Crystal record: SmCrO3 (Pnma)

The starting structure is Materials Project mp-1105788.

VASP relaxed the atoms and the lattice in PBE+U, with PBE PAW potentials (O, Cr_pv, Sm_3), a 520 eV cutoff, Gaussian smearing of 0.05 eV, U = 3.7 eV on Cr d and 4×3×4 k-points along the computed cell's own vectors. r2SCAN was run once at that geometry, with no U, from the same starting spins. Its potential for Cr has the 3p shell in the core. The spins are collinear and spin–orbit coupling is left out, so no moment has an orbital part. An atom's moment is the part within a sphere round it, so the atoms' moments needn't add up to the cell's. In a test, such moments on V to Ni lay typically 0.2 to 0.4 μB from measured ordered moments. In a test, a search of spin orders like the one below ended with antiparallel spins for three in four known antiferromagnets, and with parallel ones for seven in eight ferromagnets.

Computing times, on virtual CPUs of a shared server
Method | k-points | Work | Runs | Total CPU time
PBE+U (VASP) | 4×3×4 | 1 cell of 20 atoms, relaxed | 6 | 88 min
r2SCAN (VASP) | 4×3×4 | 1 cell of 20 atoms, fixed geometry | 1 | 27 min
A total includes any relaxation, mostly from another method's geometry, and further runs for band edges, spin states, other properties or references, whose cells and meshes can differ.

The 4f electrons of Sm are frozen in the core, as in Sm³⁺, so no computed moment includes theirs. By Hund's rules the free ion has 0.71 μB, from spin and orbit together, and a crystal's field can lower that. The PBE+U formation energy is against the pure elements, each relaxed by the same method but with no U on Cr. It includes the fitted corrections of Wang et al. (2021) that the Materials Project uses: −0.687 eV for each O and −1.999 eV for each Cr. In a test on known compounds, such values lay typically 0.05 eV per atom from measured enthalpies, and over 0.18 in one case of ten. It doesn't show whether the crystal is stable against other compounds.

The crystal is orthorhombic (Pnma). Its 20-atom cell in POSCAR format:
SmCrO3
1.0
5.6266 0 0
0 7.7456 0
0 0 5.4047
O Cr Sm
12 4 4
Direct
0.9696 0.25 0.4024
0.4696 0.25 0.0976
0.0304 0.75 0.5976
0.5304 0.75 0.9024
0.7972 0.051 0.7999
0.2972 0.449 0.7001
0.2028 0.551 0.2001
0.7028 0.949 0.2999
0.2028 0.949 0.2001
0.7028 0.551 0.2999
0.7972 0.449 0.7999
0.2972 0.051 0.7001
0.5 0 0
0 0.5 0.5
0.5 0.5 0
0 0 0.5
0.5596 0.25 0.5155
0.0596 0.25 0.9845
0.4404 0.75 0.4845
0.9404 0.75 0.0155

Spin moments in μB, without the 4f electrons of Sm, in the same order of atoms:
PBE+U: 0.00 0.00 0.00 0.00 0.00 0.00 0.00 0.00 0.00 0.00 0.00 0.00 2.88 2.88 −2.88 −2.88 0.00 0.00 0.00 0.00
r2SCAN: 0.00 0.00 0.00 0.00 0.00 0.00 0.00 0.00 0.00 0.00 0.00 0.00 2.79 2.79 −2.79 −2.79 0.00 0.00 0.00 0.00

Net spin moment of the 20-atom cell, without the 4f electrons of Sm: PBE+U gives 0.00 μB, r2SCAN gives 0.00 μB
Formation energy: PBE+U gives −3.176 eV/atom
Volume: PBE+U gives 11.78 Å³ per atom

In PBE+U the state given has antiparallel spins that cancel, and a gap at the computed k-points. Its spins started with sizes of 4 μB on Cr. The crystal was first relaxed from a start with parallel spins, and two other patterns of signs were then tried at that geometry. The lower lay 18 meV per atom of Cr below the first state, so it was relaxed in its turn and is the one given. The first had parallel spins, with a net moment of 12.00 μB for this cell. An order that wasn't tried may lie lower. The relaxation kept the symmetry of the atoms and their starting spins. Any distortions of under 0.02 Å were then averaged out.

The measured lattice constant c is 5.36321 Å (Xiang et al., 2018; one of 2 reports), while PBE+U gives 5.405 Å. The measured lattice constant a is 5.48197 Å (Xiang et al., 2018; one of 2 reports), while PBE+U gives 5.627 Å. The measured lattice constant b is 7.63202 Å (Xiang et al., 2018; one of 2 reports), while PBE+U gives 7.746 Å. The measured magnetic order is antiferromagnetic (Xiang et al., 2018).